Relaxed structures: GeSi2

In GeSi2, a fraction x of the Ge atoms was replaced by Sn. Every composition used one cell of 12 atoms with 4 of these sites, and the atoms and the lattice relaxed.

GeSi2 (P-1), relaxed in PBEsol:
{"group": "P-1", "cell": {"a": 3.894, "b": 5.504, "c": 6.738, "alpha": 114.08, "beta": 106.79, "gamma": 90.01}, "sites": [["Ge", "2i", 0.0859, 0.9571, 0.1717], ["Si", "2i", 0.2519, 0.3806, 0.5039], ["Si", "2i", 0.4163, 0.2981, 0.8326]]}

SnSi2 (P-1), relaxed in PBEsol:
{"group": "P-1", "cell": {"a": 4.091, "b": 5.818, "c": 7.05, "alpha": 113.95, "beta": 106.86, "gamma": 90.01}, "sites": [["Si", "2i", 0.2581, 0.3994, 0.5163], ["Si", "2i", 0.4152, 0.3214, 0.8305], ["Sn", "2i", 0.0943, 0.9544, 0.1885]]}
